Relaxed structures: Zr2Mo3Ge4

Films of Zr2Mo3Ge4 were cut with (010) or (100) faces. Each has the bulk's composition, and bare surfaces. Indices refer to the conventional cell of the ordered crystal (P21/c). The in-plane lattice was held at the bulk's, and all atoms relaxed.

Zr2Mo3Ge4 (P21/c), relaxed in PBEsol:
{"group": "P2_1/c", "cell": {"a": 6.799, "b": 6.827, "c": 6.715, "beta": 109.85}, "sites": [["Ge", "4e", 0.0006, 0.6375, 0.8648], ["Ge", "4e", 0.4125, 0.5439, 0.6472], ["Mo", "2a", 0, 0, 0], ["Mo", "4e", 0.256, 0.658, 0.2514], ["Zr", "4e", 0.3091, 0.1688, 0.4441]]}

The (010) surface of Zr2Mo3Ge4 (P21/c), 10.2 Å film, relaxed in r2SCAN:
27
Lattice="6.7541 0.002 0 -2.3202 6.4403 0 0 0 22.1337" pbc="T T F"
Ge 5.696 0.124 6.655
Mo 1.332 1.316 6.736
Zr -1.251 4.664 6.688
Ge 3.557 2.658 6.996
Ge 1.113 3.774 7.626
Mo 3.321 0.044 7.721
Ge -1.501 6.435 8.707
Zr 5.655 2.083 8.788
Mo 3.289 4.789 8.77
Zr 2.331 2.088 9.781
Mo 0.01 4.737 9.862
Ge 4.297 0.039 10.178
Ge 4.403 3.805 10.793
Mo 0 0 11.067
Ge 0.031 2.637 11.34
Ge 0.137 6.403 11.956
Mo 4.424 1.705 12.272
Zr 2.102 4.354 12.352
Zr -1.222 4.36 13.346
Ge 5.935 0.007 13.427
Mo 1.145 1.653 13.363
Mo 1.113 6.398 14.412
Ge 3.321 2.668 14.508
Ge 0.877 3.784 15.137
Zr 5.684 1.778 15.446
Mo 3.101 5.126 15.397
Ge -1.262 6.318 15.479

The (010) surface of Zr2Mo3Ge4 (P21/c), 10.2 Å film, relaxed in PBEsol:
27
Lattice="6.7146 0 0 -2.3086 6.3952 0 0 0 22.1337" pbc="T T F"
Ge 5.65 0.126 6.676
Mo 1.312 1.309 6.75
Zr -1.246 4.639 6.725
Ge 3.534 2.631 7.031
Ge 1.103 3.74 7.647
Mo 3.292 0.036 7.745
Ge 0.808 0.003 8.724
Zr 5.618 2.077 8.806
Mo 3.257 4.756 8.776
Zr 2.313 2.073 9.802
Mo 0.009 4.706 9.87
Ge 4.274 0.046 10.181
Ge 4.372 3.778 10.793
Mo 0 0 11.067
Ge 0.034 2.617 11.341
Ge 0.132 6.349 11.953
Mo 4.398 1.689 12.263
Zr 2.093 4.322 12.332
Zr -1.212 4.318 13.328
Mo 1.149 1.639 13.357
Ge 3.598 6.392 13.41
Mo 1.114 6.359 14.389
Ge 3.303 2.655 14.487
Ge 0.872 3.764 15.103
Zr 5.652 1.756 15.409
Mo 3.094 5.086 15.384
Ge -1.244 6.269 15.458

The (100) surface of Zr2Mo3Ge4 (P21/c), 12.8 Å film, relaxed in r2SCAN:
36
Lattice="6.873 0 0 0 6.7541 0 0 0 24.6733" pbc="T T F"
Ge 6.669 2.26 6.442
Ge 3.641 5.637 6.442
Zr 2.294 1.207 7.232
Zr 1.143 4.584 7.232
Mo 5.74 0.089 7.485
Mo 4.57 3.466 7.485
Ge 4.416 1.439 9.072
Ge 2.541 3.252 9.113
Ge 5.894 4.816 9.072
Ge 0.895 6.629 9.113
Mo 0.029 2.352 9.174
Mo 3.407 5.729 9.174
Mo 2.384 1.224 10.74
Mo 1.052 4.601 10.74
Zr 5.698 0.043 11.108
Zr 4.611 3.42 11.108
Ge 0.33 2.273 11.796
Ge 3.106 5.65 11.796
Ge 3.767 1.317 12.878
Ge 6.543 4.694 12.878
Zr 1.175 0.169 13.565
Zr 2.262 3.546 13.565
Mo 5.821 2.366 13.933
Mo 4.489 5.743 13.933
Mo 3.466 1.237 15.499
Mo 6.844 4.614 15.499
Ge 5.978 0.337 15.561
Ge 0.979 2.151 15.601
Ge 4.332 3.714 15.561
Ge 2.457 5.528 15.601
Mo 1.133 0.124 17.188
Mo 2.303 3.501 17.188
Zr 5.73 2.382 17.441
Zr 4.579 5.759 17.441
Ge 3.232 1.329 18.231
Ge 0.204 4.706 18.231

The (100) surface of Zr2Mo3Ge4 (P21/c), 12.8 Å film, relaxed in PBEsol:
36
Lattice="6.8274 0 0 0 6.7146 0 0 0 24.6733" pbc="T T F"
Ge 6.63 2.23 6.48
Ge 3.611 5.587 6.48
Zr 2.298 1.195 7.265
Zr 1.116 4.552 7.265
Mo 5.686 0.078 7.521
Mo 4.555 3.435 7.521
Ge 4.39 1.425 9.115
Ge 2.525 3.232 9.123
Ge 5.851 4.782 9.115
Ge 0.889 6.59 9.123
Mo 0.034 2.336 9.192
Mo 3.38 5.693 9.192
Mo 2.354 1.213 10.748
Mo 1.06 4.57 10.748
Zr 5.663 0.041 11.128
Zr 4.578 3.398 11.128
Ge 0.32 2.262 11.799
Ge 3.094 5.62 11.799
Ge 3.733 1.306 12.874
Ge 6.508 4.663 12.874
Zr 1.164 0.17 13.545
Zr 2.249 3.527 13.545
Mo 5.768 2.356 13.925
Mo 4.474 5.713 13.925
Mo 3.447 1.233 15.481
Mo 6.794 4.59 15.481
Ge 5.938 0.336 15.551
Ge 0.977 2.144 15.559
Ge 4.303 3.693 15.551
Ge 2.437 5.501 15.559
Mo 1.141 0.134 17.153
Mo 2.273 3.491 17.153
Zr 5.712 2.374 17.408
Zr 4.529 5.731 17.408
Ge 3.217 1.339 18.193
Ge 0.197 4.696 18.193
